Relaxed structures: Ag11AuAlSn3

A second Au atom was put on Ag sites at different distances from the first, in Au-doped Ag12AlSn3. All runs used one cell of 16 atoms, in which the atoms and the lattice relaxed.

Ag11AuAlSn3 (P4/mmm), relaxed in r2SCAN:
{"group": "P4/mmm", "cell": {"a": 4.159, "c": 16.902}, "sites": [["Ag", "1b", 0, 0, 0.5], ["Ag", "2g", 0, 0, 0.2455], ["Ag", "4i", 0, 0.5, 0.1172], ["Ag", "4i", 0, 0.5, 0.3725], ["Al", "1c", 0.5, 0.5, 0], ["Au", "1a", 0, 0, 0], ["Sn", "1d", 0.5, 0.5, 0.5], ["Sn", "2h", 0.5, 0.5, 0.2452]]}

Ag11AuAlSn3 (P4/mmm), relaxed in PBEsol:
{"group": "P4/mmm", "cell": {"a": 4.118, "c": 16.685}, "sites": [["Ag", "1b", 0, 0, 0.5], ["Ag", "2g", 0, 0, 0.2455], ["Ag", "4i", 0, 0.5, 0.1177], ["Ag", "4i", 0, 0.5, 0.3725], ["Al", "1c", 0.5, 0.5, 0], ["Au", "1a", 0, 0, 0], ["Sn", "1d", 0.5, 0.5, 0.5], ["Sn", "2h", 0.5, 0.5, 0.2456]]}

Ag10Au2AlSn3 (Pmm2), close pair, relaxed in r2SCAN:
{"group": "Pmm2", "cell": {"a": 4.136, "b": 4.199, "c": 16.847}, "sites": [["Ag", "1a", 0, 0, 0.2458], ["Ag", "1a", 0, 0, 0.4998], ["Ag", "1a", 0, 0, 0.7549], ["Ag", "1b", 0, 0.5, 0.3725], ["Ag", "1b", 0, 0.5, 0.6276], ["Ag", "1b", 0, 0.5, 0.8831], ["Ag", "1c", 0.5, 0, 0.1182], ["Ag", "1c", 0.5, 0, 0.3717], ["Ag", "1c", 0.5, 0, 0.6278], ["Ag", "1c", 0.5, 0, 0.8829], ["Al", "1d", 0.5, 0.5, 0.0041], ["Au", "1a", 0, 0, 0.9983], ["Au", "1b", 0, 0.5, 0.1148], ["Sn", "1d", 0.5, 0.5, 0.2437], ["Sn", "1d", 0.5, 0.5, 0.5], ["Sn", "1d", 0.5, 0.5, 0.7548]]}

Ag10Au2AlSn3 (Pmm2), close pair, relaxed in PBEsol:
{"group": "Pmm2", "cell": {"a": 4.102, "b": 4.148, "c": 16.649}, "sites": [["Ag", "1a", 0, 0, 0.2456], ["Ag", "1a", 0, 0, 0.5], ["Ag", "1a", 0, 0, 0.7548], ["Ag", "1b", 0, 0.5, 0.3727], ["Ag", "1b", 0, 0.5, 0.6275], ["Ag", "1b", 0, 0.5, 0.8824], ["Ag", "1c", 0.5, 0, 0.1185], ["Ag", "1c", 0.5, 0, 0.372], ["Ag", "1c", 0.5, 0, 0.6277], ["Ag", "1c", 0.5, 0, 0.8823], ["Al", "1d", 0.5, 0.5, 0.003], ["Au", "1a", 0, 0, 0.9985], ["Au", "1b", 0, 0.5, 0.1156], ["Sn", "1d", 0.5, 0.5, 0.2449], ["Sn", "1d", 0.5, 0.5, 0.5001], ["Sn", "1d", 0.5, 0.5, 0.7544]]}

Ag10Au2AlSn3 (P4mm), middle pair, relaxed in r2SCAN:
{"group": "P4mm", "cell": {"a": 4.147, "c": 17.007}, "sites": [["Ag", "1a", 0, 0, 0.5016], ["Ag", "1a", 0, 0, 0.7541], ["Ag", "2c", 0, 0.5, 0.1159], ["Ag", "2c", 0, 0.5, 0.374], ["Ag", "2c", 0, 0.5, 0.6279], ["Ag", "2c", 0, 0.5, 0.8821], ["Al", "1b", 0.5, 0.5, 0.9988], ["Au", "1a", 0, 0, 0.2459], ["Au", "1a", 0, 0, 0.999], ["Sn", "1b", 0.5, 0.5, 0.2452], ["Sn", "1b", 0.5, 0.5, 0.5004], ["Sn", "1b", 0.5, 0.5, 0.7553]]}

Ag10Au2AlSn3 (P4mm), middle pair, relaxed in PBEsol:
{"group": "P4mm", "cell": {"a": 4.11, "c": 16.764}, "sites": [["Ag", "1a", 0, 0, 0.5013], ["Ag", "1a", 0, 0, 0.7542], ["Ag", "2c", 0, 0.5, 0.1166], ["Ag", "2c", 0, 0.5, 0.3738], ["Ag", "2c", 0, 0.5, 0.6278], ["Ag", "2c", 0, 0.5, 0.8818], ["Al", "1b", 0.5, 0.5, 0.9989], ["Au", "1a", 0, 0, 0.2455], ["Au", "1a", 0, 0, 0.9992], ["Sn", "1b", 0.5, 0.5, 0.2456], ["Sn", "1b", 0.5, 0.5, 0.5004], ["Sn", "1b", 0.5, 0.5, 0.7548]]}

Ag10Au2AlSn3 (Pmm2), far pair, relaxed in r2SCAN:
{"group": "Pmm2", "cell": {"a": 4.152, "b": 4.186, "c": 16.829}, "sites": [["Ag", "1a", 0, 0, 0.2459], ["Ag", "1a", 0, 0, 0.499], ["Ag", "1a", 0, 0, 0.7555], ["Ag", "1b", 0, 0.5, 0.1171], ["Ag", "1b", 0, 0.5, 0.372], ["Ag", "1b", 0, 0.5, 0.8831], ["Ag", "1c", 0.5, 0, 0.1173], ["Ag", "1c", 0.5, 0, 0.3732], ["Ag", "1c", 0.5, 0, 0.6274], ["Ag", "1c", 0.5, 0, 0.882], ["Al", "1d", 0.5, 0.5, 0.0003], ["Au", "1a", 0, 0, 0.9996], ["Au", "1b", 0, 0.5, 0.6277], ["Sn", "1d", 0.5, 0.5, 0.245], ["Sn", "1d", 0.5, 0.5, 0.5019], ["Sn", "1d", 0.5, 0.5, 0.7529]]}

Ag10Au2AlSn3 (Pmm2), far pair, relaxed in PBEsol:
{"group": "Pmm2", "cell": {"a": 4.115, "b": 4.138, "c": 16.637}, "sites": [["Ag", "1a", 0, 0, 0.2456], ["Ag", "1a", 0, 0, 0.4993], ["Ag", "1a", 0, 0, 0.7553], ["Ag", "1b", 0, 0.5, 0.1176], ["Ag", "1b", 0, 0.5, 0.372], ["Ag", "1b", 0, 0.5, 0.8827], ["Ag", "1c", 0.5, 0, 0.1177], ["Ag", "1c", 0.5, 0, 0.373], ["Ag", "1c", 0.5, 0, 0.6274], ["Ag", "1c", 0.5, 0, 0.8818], ["Al", "1d", 0.5, 0.5, 0.0003], ["Au", "1a", 0, 0, 0.9998], ["Au", "1b", 0, 0.5, 0.6277], ["Sn", "1d", 0.5, 0.5, 0.2454], ["Sn", "1d", 0.5, 0.5, 0.501], ["Sn", "1d", 0.5, 0.5, 0.7534]]}

Ag12AlSn3 (P4/mmm), relaxed in PBEsol:
{"group": "P4/mmm", "cell": {"a": 4.134, "c": 16.55}, "sites": [["Ag", "1a", 0, 0, 0], ["Ag", "1b", 0, 0, 0.5], ["Ag", "2g", 0, 0, 0.2446], ["Ag", "4i", 0, 0.5, 0.1163], ["Ag", "4i", 0, 0.5, 0.3721], ["Al", "1c", 0.5, 0.5, 0], ["Sn", "1d", 0.5, 0.5, 0.5], ["Sn", "2h", 0.5, 0.5, 0.2446]]}
